Relaxed structures: Pt3NiGe2Si2

Biaxial strain was applied to Pt3NiGe2Si2 in the (001) plane. Positive strain is tensile. Indices refer to the conventional cell of the ordered crystal (Pm). The atoms and the rest of the lattice relaxed, so that the only stress is the imposed one.

Pt3NiGe2Si2 (Pm), relaxed in PBEsol (Quantum ESPRESSO):
{"group": "Pm", "cell": {"a": 5.575, "b": 3.554, "c": 5.951, "beta": 90.41}, "sites": [["Ge", "1a", 0.6964, 0, 0.0951], ["Ge", "1b", 0.8271, 0.5, 0.5688], ["Ni", "1b", 0.0063, 0.5, 0.1938], ["Pt", "1a", 0.013, 0, 0.8192], ["Pt", "1a", 0.4925, 0, 0.6923], ["Pt", "1b", 0.4778, 0.5, 0.3042], ["Si", "1a", 0.1748, 0, 0.4046], ["Si", "1b", 0.312, 0.5, 0.9221]]}

Pt3NiGe2Si2 (Pm), relaxed in PBE (CP2K):
{"group": "Pm", "cell": {"a": 5.671, "b": 3.607, "c": 6.038, "beta": 90.34}, "sites": [["Ge", "1a", 0.6976, 0, 0.0947], ["Ge", "1b", 0.8241, 0.5, 0.5706], ["Ni", "1b", 0.0097, 0.5, 0.1958], ["Pt", "1a", 0.0124, 0, 0.8181], ["Pt", "1a", 0.4895, 0, 0.6935], ["Pt", "1b", 0.4782, 0.5, 0.302], ["Si", "1a", 0.1789, 0, 0.4044], ["Si", "1b", 0.3096, 0.5, 0.9209]]}

Pt3NiGe2Si2 (Pm), -1.5% biaxial strain in the (001) plane, relaxed in PBEsol (Quantum ESPRESSO):
{"group": "Pm", "cell": {"a": 5.492, "b": 3.501, "c": 6.047, "beta": 90.54}, "sites": [["Ge", "1a", 0.6967, 0, 0.0928], ["Ge", "1b", 0.8286, 0.5, 0.5656], ["Ni", "1b", 0.0041, 0.5, 0.1935], ["Pt", "1a", 0.0123, 0, 0.819], ["Pt", "1a", 0.4937, 0, 0.6926], ["Pt", "1b", 0.4779, 0.5, 0.3042], ["Si", "1a", 0.1741, 0, 0.407], ["Si", "1b", 0.3126, 0.5, 0.9254]]}

Pt3NiGe2Si2 (Pm), -1.5% biaxial strain in the (001) plane, relaxed in PBE (CP2K):
{"group": "Pm", "cell": {"a": 5.584, "b": 3.554, "c": 6.133, "beta": 90.48}, "sites": [["Ge", "1a", 0.6982, 0, 0.0927], ["Ge", "1b", 0.8257, 0.5, 0.5675], ["Ni", "1b", 0.0074, 0.5, 0.1957], ["Pt", "1a", 0.0115, 0, 0.8179], ["Pt", "1a", 0.4908, 0, 0.6937], ["Pt", "1b", 0.4784, 0.5, 0.3019], ["Si", "1a", 0.1783, 0, 0.4067], ["Si", "1b", 0.3097, 0.5, 0.924]]}

Pt3NiGe2Si2 (Pm), -3% biaxial strain in the (001) plane, relaxed in PBEsol (Quantum ESPRESSO):
{"group": "Pm", "cell": {"a": 5.408, "b": 3.448, "c": 6.151, "beta": 90.67}, "sites": [["Ge", "1a", 0.6971, 0, 0.0903], ["Ge", "1b", 0.8301, 0.5, 0.5625], ["Ni", "1b", 0.0023, 0.5, 0.1936], ["Pt", "1a", 0.0115, 0, 0.8187], ["Pt", "1a", 0.4945, 0, 0.6929], ["Pt", "1b", 0.4783, 0.5, 0.3038], ["Si", "1a", 0.1733, 0, 0.4096], ["Si", "1b", 0.313, 0.5, 0.9286]]}

Pt3NiGe2Si2 (Pm), -3% biaxial strain in the (001) plane, relaxed in PBE (CP2K):
{"group": "Pm", "cell": {"a": 5.499, "b": 3.5, "c": 6.237, "beta": 90.61}, "sites": [["Ge", "1a", 0.6988, 0, 0.0903], ["Ge", "1b", 0.8273, 0.5, 0.5643], ["Ni", "1b", 0.005, 0.5, 0.196], ["Pt", "1a", 0.0107, 0, 0.8177], ["Pt", "1a", 0.4918, 0, 0.6941], ["Pt", "1b", 0.4789, 0.5, 0.3014], ["Si", "1a", 0.1776, 0, 0.4091], ["Si", "1b", 0.3098, 0.5, 0.9272]]}

Pt3NiGe2Si2 (Pm), -4.5% biaxial strain in the (001) plane, relaxed in PBEsol (Quantum ESPRESSO):
{"group": "Pm", "cell": {"a": 5.325, "b": 3.394, "c": 6.273, "beta": 90.8}, "sites": [["Ge", "1a", 0.6981, 0, 0.0873], ["Ge", "1b", 0.8312, 0.5, 0.5594], ["Ni", "1b", 0.0007, 0.5, 0.1951], ["Pt", "1a", 0.0106, 0, 0.8183], ["Pt", "1a", 0.4948, 0, 0.6932], ["Pt", "1b", 0.4792, 0.5, 0.3022], ["Si", "1a", 0.1728, 0, 0.4125], ["Si", "1b", 0.3126, 0.5, 0.932]]}

Pt3NiGe2Si2 (Pm), -4.5% biaxial strain in the (001) plane, relaxed in PBE (CP2K):
{"group": "Pm", "cell": {"a": 5.414, "b": 3.446, "c": 6.361, "beta": 90.77}, "sites": [["Ge", "1a", 0.7, 0, 0.0873], ["Ge", "1b", 0.8285, 0.5, 0.561], ["Ni", "1b", 0.0032, 0.5, 0.1976], ["Pt", "1a", 0.0096, 0, 0.8173], ["Pt", "1a", 0.4922, 0, 0.6945], ["Pt", "1b", 0.4799, 0.5, 0.2998], ["Si", "1a", 0.1774, 0, 0.4119], ["Si", "1b", 0.3092, 0.5, 0.9305]]}

Pt3NiGe2Si2 (Pm), -4.5% biaxial strain in the (001) plane, other dimensions held, relaxed in PBEsol (Quantum ESPRESSO):
{"group": "Pm", "cell": {"a": 5.325, "b": 3.394, "c": 5.951, "beta": 90.39}, "sites": [["Ge", "1a", 0.6928, 0, 0.0917], ["Ge", "1b", 0.8343, 0.5, 0.5626], ["Ni", "1b", 0.9989, 0.5, 0.1888], ["Pt", "1a", 0.0153, 0, 0.8209], ["Pt", "1a", 0.499, 0, 0.6909], ["Pt", "1b", 0.475, 0.5, 0.3087], ["Si", "1a", 0.1664, 0, 0.4077], ["Si", "1b", 0.3182, 0.5, 0.9286]]}

Pt3NiGe2Si2 (Pm), -4.5% biaxial strain in the (001) plane, other dimensions held, relaxed in PBE (CP2K):
{"group": "Pm", "cell": {"a": 5.414, "b": 3.446, "c": 6.038, "beta": 90.32}, "sites": [["Ge", "1a", 0.6943, 0, 0.0914], ["Ge", "1b", 0.832, 0.5, 0.564], ["Ni", "1b", 0.0013, 0.5, 0.191], ["Pt", "1a", 0.0147, 0, 0.8199], ["Pt", "1a", 0.4968, 0, 0.6919], ["Pt", "1b", 0.4756, 0.5, 0.3066], ["Si", "1a", 0.1701, 0, 0.4078], ["Si", "1b", 0.3154, 0.5, 0.9274]]}
